Relaxed structures: Ag2Te

Shear strain was applied to Ag2Te between [010] and [100]. The strain is the decrease of the right angle between them, in hundredths of a radian. Only the atoms relaxed in the strained cells.

Ag2Te (P21/c), +1.5% shear strain between [010] and [100], relaxed in r2SCAN (VASP):
{"group": "P-1", "cell": {"a": 4.499, "b": 7.996, "c": 8.335, "alpha": 67.29, "beta": 89.67, "gamma": 89.14}, "sites": [["Ag", "2i", 0.1171, 0.3727, 0.6588], ["Ag", "2i", 0.1449, 0.0109, 0.6536], ["Ag", "2i", 0.3564, 0.5123, 0.1532], ["Ag", "2i", 0.3822, 0.8745, 0.1593], ["Te", "2i", 0.1473, 0.2424, 0.0311], ["Te", "2i", 0.3537, 0.7399, 0.5316]]}

Ag2Te (P21/c), +1.5% shear strain between [010] and [100], relaxed in PBE (VASP):
{"group": "P-1", "cell": {"a": 4.53, "b": 8.016, "c": 8.383, "alpha": 67.58, "beta": 89.67, "gamma": 89.14}, "sites": [["Ag", "2i", 0.1211, 0.3739, 0.6583], ["Ag", "2i", 0.1435, 0.0103, 0.6544], ["Ag", "2i", 0.3582, 0.5116, 0.154], ["Ag", "2i", 0.3782, 0.8756, 0.1585], ["Te", "2i", 0.1462, 0.2436, 0.0305], ["Te", "2i", 0.3546, 0.7409, 0.531]]}

Ag2Te (P21/c), +3% shear strain between [010] and [100], relaxed in r2SCAN (VASP):
{"group": "P-1", "cell": {"a": 4.499, "b": 7.996, "c": 8.335, "alpha": 67.29, "beta": 89.34, "gamma": 88.28}, "sites": [["Ag", "2i", 0.1168, 0.3718, 0.6586], ["Ag", "2i", 0.1457, 0.0103, 0.6539], ["Ag", "2i", 0.3573, 0.513, 0.153], ["Ag", "2i", 0.3817, 0.8754, 0.1595], ["Te", "2i", 0.1479, 0.2437, 0.0308], ["Te", "2i", 0.3539, 0.7387, 0.5319]]}

Ag2Te (P21/c), +3% shear strain between [010] and [100], relaxed in PBE (VASP):
{"group": "P-1", "cell": {"a": 4.531, "b": 8.017, "c": 8.383, "alpha": 67.58, "beta": 89.34, "gamma": 88.28}, "sites": [["Ag", "2i", 0.1209, 0.3729, 0.6581], ["Ag", "2i", 0.1442, 0.0095, 0.6546], ["Ag", "2i", 0.3589, 0.5123, 0.1538], ["Ag", "2i", 0.3778, 0.8765, 0.1587], ["Te", "2i", 0.1468, 0.245, 0.0303], ["Te", "2i", 0.3549, 0.7395, 0.5312]]}

Ag2Te (P21/c), +4.5% shear strain between [010] and [100], relaxed in r2SCAN (VASP):
{"group": "P-1", "cell": {"a": 4.5, "b": 7.997, "c": 8.335, "alpha": 67.29, "beta": 89.01, "gamma": 87.42}, "sites": [["Ag", "2i", 0.1166, 0.3709, 0.6584], ["Ag", "2i", 0.1465, 0.0096, 0.6543], ["Ag", "2i", 0.3583, 0.5136, 0.153], ["Ag", "2i", 0.381, 0.8763, 0.1596], ["Te", "2i", 0.1485, 0.245, 0.0306], ["Te", "2i", 0.354, 0.7376, 0.5321]]}

Ag2Te (P21/c), +4.5% shear strain between [010] and [100], relaxed in PBE (VASP):
{"group": "P-1", "cell": {"a": 4.531, "b": 8.018, "c": 8.383, "alpha": 67.57, "beta": 89.02, "gamma": 87.42}, "sites": [["Ag", "2i", 0.1207, 0.372, 0.658], ["Ag", "2i", 0.1449, 0.0088, 0.6549], ["Ag", "2i", 0.3599, 0.5131, 0.1537], ["Ag", "2i", 0.3772, 0.8775, 0.1588], ["Te", "2i", 0.1477, 0.2464, 0.0301], ["Te", "2i", 0.3549, 0.7383, 0.5314]]}
